Crystal record: In2GaPSb2 (C2/m)

The starting structure is that of InSb (Cmcm), with 1/3 of the In replaced by Ga and 1/3 of the Sb replaced by P in one ordered arrangement.

Method
The geometry is from PBE (VASP, 520 eV cutoff) under symmetry constraints. Values from the machine-learned potential PET-MAD-S 1.6 follow a separate relaxation.

Computing times, on virtual CPUs of a shared server
Method | k-points | One run
PBE (VASP) | 7×7×2 | 4.5 min on 4 CPUs
SCAN (VASP) | 7×7×2 | 14 min on 6 CPUs
PET-MAD-S 1.6 | n/a | under 1 s on 1 CPU
One run is the wall time to compute the 12-atom cell from scratch, at fixed geometry with those k-points, plus any analysis of its bands, orbitals and charges, which differs between methods.

A machine-learned potential finds that this structure, once disturbed, distorts and gains at least 59 meV per atom. The density of states is a broadened average over interpolated bands, and can be 20% or more from the value at the Fermi level itself. The formation energy's elemental references include orthorhombic P.

Structure
The crystal is monoclinic (C2/m). Its primitive cell in POSCAR format:
In2GaPSb2
1.0
3.0661 -2.9623 -0.0771
3.0661 2.9623 -0.0771
-0.441 0 17.8694
P Ga In Sb
2 2 4 4
Direct
0.9602 0.9602 0.9407
0.0398 0.0398 0.0593
0.5656 0.5656 0.9333
0.4344 0.4344 0.0667
0.9135 0.9135 0.2064
0.0865 0.0865 0.7936
0.4987 0.4987 0.395
0.5013 0.5013 0.605
0.422 0.422 0.228
0.578 0.578 0.772
0.9993 0.9993 0.4198
0.0007 0.0007 0.5802

Properties
Property | PBE | PET-MAD-S 1.6
Formation energy (eV/atom) | 0.027 | 0.004
Volume per atom (Å³) | 27.03 | 25.98
Density of states within 0.4 eV of E_F (states/eV per atom) | 0.35 | n/a

It has no band gap in PBE.

Stability
At 0 K, PET-MAD-S 1.6 finds it unstable, with imaginary vibration at the zone centre (down to 162i cm⁻¹). In PBE it is unstable against its elements.